Relaxed structures: Rb2KTlBr4

In Rb2KTlBr4, every Br atom was replaced by Cl or I. Each began in the structure of Rb2KTlBr4, and the atoms and the lattice relaxed within its symmetry.

Rb2KTlCl4 (P2/m), relaxed in r2SCAN (our DFT code):
{"group": "P2/m", "cell": {"a": 7.932, "b": 4.589, "c": 7.965, "beta": 109.43}, "sites": [["Cl", "2m", 0.2606, 0, 0.7573], ["Cl", "2n", 0.2575, 0.5, 0.2481], ["K", "1e", 0.5, 0.5, 0], ["Rb", "1a", 0, 0, 0], ["Rb", "1f", 0, 0.5, 0.5], ["Tl", "1g", 0.5, 0, 0.5]]}

Rb2KTlCl4 (P2/m), held on the lattice of Rb2KTlBr4, relaxed in r2SCAN (our DFT code):
{"group": "P2/m", "cell": {"a": 8.299, "b": 4.798, "c": 8.324, "beta": 109.43}, "sites": [["Cl", "2m", 0.2597, 0, 0.7552], ["Cl", "2n", 0.2578, 0.5, 0.25], ["K", "1e", 0.5, 0.5, 0], ["Rb", "1a", 0, 0, 0], ["Rb", "1f", 0, 0.5, 0.5], ["Tl", "1g", 0.5, 0, 0.5]]}

Rb2KTlCl4 (P2/m), held on the lattice of Rb2KTlBr4, relaxed in PBEsol (VASP):
{"group": "P2/m", "cell": {"a": 8.197, "b": 4.74, "c": 8.213, "beta": 109.44}, "sites": [["Cl", "2m", 0.2598, 0, 0.7536], ["Cl", "2n", 0.2588, 0.5, 0.2519], ["K", "1e", 0.5, 0.5, 0], ["Rb", "1a", 0, 0, 0], ["Rb", "1f", 0, 0.5, 0.5], ["Tl", "1g", 0.5, 0, 0.5]]}

Rb2KTlCl4 (P2/m), held on the lattice of Rb2KTlBr4, relaxed in LDA (our DFT code):
{"group": "P2/m", "cell": {"a": 7.99, "b": 4.618, "c": 8.013, "beta": 109.41}, "sites": [["Cl", "2m", 0.2605, 0, 0.7548], ["Cl", "2n", 0.2588, 0.5, 0.251], ["K", "1e", 0.5, 0.5, 0], ["Rb", "1a", 0, 0, 0], ["Rb", "1f", 0, 0.5, 0.5], ["Tl", "1g", 0.5, 0, 0.5]]}
